Relaxed structures: CuPN2

Biaxial strain was applied to CuPN2 in the (100) plane. Positive strain is tensile. The atoms and the rest of the lattice relaxed, so that the only stress is the imposed one.

CuPN2 (I-42d), relaxed in PBEsol (GPAW):
{"group": "I-42d", "cell": {"a": 4.433, "c": 7.772}, "sites": [["Cu", "4a", 0, 0, 0], ["N", "8d", 0.172, 0.75, 0.625], ["P", "4b", 0, 0, 0.5]]}

CuPN2 (I-42d), relaxed in vdW-DF-cx (SIESTA):
{"group": "I-42d", "cell": {"a": 4.473, "c": 7.769}, "sites": [["Cu", "4a", 0, 0, 0], ["N", "8d", 0.1745, 0.75, 0.625], ["P", "4b", 0, 0, 0.5]]}

CuPN2 (I-42d), -0.8% biaxial strain in the (100) plane, relaxed in HSE06 (VASP):
{"group": "I2_12_12_1", "cell": {"a": 4.448, "b": 4.518, "c": 7.558}, "sites": [["Cu", "4c", 0, 0.25, 0.6231], ["N", "4a", 0.1614, 0.5, 0.25], ["N", "4b", 0.25, 0.0895, 0], ["P", "4c", 0, 0.25, 0.1257]]}

CuPN2 (I-42d), -0.8% biaxial strain in the (100) plane, relaxed in PBEsol (GPAW):
{"group": "I2_12_12_1", "cell": {"a": 4.398, "b": 4.473, "c": 7.71}, "sites": [["Cu", "4c", 0, 0.25, 0.6229], ["N", "4a", 0.173, 0.5, 0.25], ["N", "4b", 0.25, 0.0784, 0], ["P", "4c", 0, 0.25, 0.1258]]}

CuPN2 (I-42d), -0.8% biaxial strain in the (100) plane, relaxed in r2SCAN (VASP):
{"group": "I2_12_12_1", "cell": {"a": 4.425, "b": 4.498, "c": 7.61}, "sites": [["Cu", "4c", 0, 0.25, 0.6229], ["N", "4a", 0.1654, 0.5, 0.25], ["N", "4b", 0.25, 0.0857, 0], ["P", "4c", 0, 0.25, 0.1257]]}

CuPN2 (I-42d), -0.8% biaxial strain in the (100) plane, relaxed in vdW-DF-cx (SIESTA):
{"group": "I2_12_12_1", "cell": {"a": 4.437, "b": 4.513, "c": 7.706}, "sites": [["Cu", "4c", 0, 0.25, 0.6231], ["N", "4a", 0.1754, 0.5, 0.25], ["N", "4b", 0.25, 0.076, 0], ["P", "4c", 0, 0.25, 0.1258]]}

CuPN2 (I-42d), +0.8% biaxial strain in the (100) plane, relaxed in HSE06 (VASP):
{"group": "I2_12_12_1", "cell": {"a": 4.449, "b": 4.519, "c": 7.68}, "sites": [["Cu", "4c", 0, 0.25, 0.6231], ["N", "4a", 0.1602, 0, 0.25], ["N", "4b", 0.25, 0.4095, 0], ["P", "4c", 0, 0.25, 0.1257]]}

CuPN2 (I-42d), +0.8% biaxial strain in the (100) plane, relaxed in PBEsol (GPAW):
{"group": "I2_12_12_1", "cell": {"a": 4.393, "b": 4.468, "c": 7.834}, "sites": [["Cu", "4c", 0, 0.25, 0.6229], ["N", "4a", 0.1724, 0, 0.25], ["N", "4b", 0.25, 0.4211, 0], ["P", "4c", 0, 0.25, 0.1257]]}

CuPN2 (I-42d), +0.8% biaxial strain in the (100) plane, relaxed in r2SCAN (VASP):
{"group": "I2_12_12_1", "cell": {"a": 4.424, "b": 4.496, "c": 7.732}, "sites": [["Cu", "4c", 0, 0.25, 0.6231], ["N", "4a", 0.1645, 0, 0.25], ["N", "4b", 0.25, 0.4136, 0], ["P", "4c", 0, 0.25, 0.1257]]}

CuPN2 (I-42d), +0.8% biaxial strain in the (100) plane, relaxed in vdW-DF-cx (SIESTA):
{"group": "I2_12_12_1", "cell": {"a": 4.434, "b": 4.509, "c": 7.83}, "sites": [["Cu", "4c", 0, 0.25, 0.6231], ["N", "4a", 0.1749, 0, 0.25], ["N", "4b", 0.25, 0.4236, 0], ["P", "4c", 0, 0.25, 0.1257]]}

CuPN2 (I-42d), +1.6% biaxial strain in the (100) plane, relaxed in HSE06 (VASP):
{"group": "I2_12_12_1", "cell": {"a": 4.414, "b": 4.555, "c": 7.741}, "sites": [["Cu", "4c", 0, 0.25, 0.6214], ["N", "4a", 0.1599, 0, 0.25], ["N", "4b", 0.25, 0.4086, 0], ["P", "4c", 0, 0.25, 0.1263]]}

CuPN2 (I-42d), +1.6% biaxial strain in the (100) plane, relaxed in PBEsol (GPAW):
{"group": "I2_12_12_1", "cell": {"a": 4.354, "b": 4.504, "c": 7.897}, "sites": [["Cu", "4c", 0, 0.25, 0.621], ["N", "4a", 0.1727, 0, 0.25], ["N", "4b", 0.25, 0.4203, 0], ["P", "4c", 0, 0.25, 0.1264]]}

CuPN2 (I-42d), +1.6% biaxial strain in the (100) plane, relaxed in r2SCAN (VASP):
{"group": "I2_12_12_1", "cell": {"a": 4.387, "b": 4.532, "c": 7.794}, "sites": [["Cu", "4c", 0, 0.25, 0.6204], ["N", "4a", 0.1646, 0, 0.25], ["N", "4b", 0.25, 0.4127, 0], ["P", "4c", 0, 0.25, 0.1264]]}

CuPN2 (I-42d), +1.6% biaxial strain in the (100) plane, relaxed in vdW-DF-cx (SIESTA):
{"group": "I2_12_12_1", "cell": {"a": 4.395, "b": 4.545, "c": 7.893}, "sites": [["Cu", "4c", 0, 0.25, 0.6211], ["N", "4a", 0.1754, 0, 0.25], ["N", "4b", 0.25, 0.4227, 0], ["P", "4c", 0, 0.25, 0.1265]]}

CuPN2 (I-42d), +1.6% biaxial strain in the (100) plane, other dimensions held, relaxed in HSE06 (VASP):
{"group": "I2_12_12_1", "cell": {"a": 4.484, "b": 4.555, "c": 7.741}, "sites": [["Cu", "4c", 0, 0.25, 0.6231], ["N", "4a", 0.1576, 0, 0.25], ["N", "4b", 0.25, 0.407, 0], ["P", "4c", 0, 0.25, 0.1256]]}

CuPN2 (I-42d), +1.6% biaxial strain in the (100) plane, other dimensions held, relaxed in PBEsol (GPAW):
{"group": "I2_12_12_1", "cell": {"a": 4.433, "b": 4.504, "c": 7.897}, "sites": [["Cu", "4c", 0, 0.25, 0.623], ["N", "4a", 0.1702, 0, 0.25], ["N", "4b", 0.25, 0.4191, 0], ["P", "4c", 0, 0.25, 0.1257]]}

CuPN2 (I-42d), +1.6% biaxial strain in the (100) plane, other dimensions held, relaxed in r2SCAN (VASP):
{"group": "I2_12_12_1", "cell": {"a": 4.46, "b": 4.532, "c": 7.794}, "sites": [["Cu", "4c", 0, 0.25, 0.6228], ["N", "4a", 0.1622, 0, 0.25], ["N", "4b", 0.25, 0.4113, 0], ["P", "4c", 0, 0.25, 0.1257]]}

CuPN2 (I-42d), +1.6% biaxial strain in the (100) plane, other dimensions held, relaxed in vdW-DF-cx (SIESTA):
{"group": "I2_12_12_1", "cell": {"a": 4.473, "b": 4.545, "c": 7.893}, "sites": [["Cu", "4c", 0, 0.25, 0.623], ["N", "4a", 0.173, 0, 0.25], ["N", "4b", 0.25, 0.4217, 0], ["P", "4c", 0, 0.25, 0.1257]]}
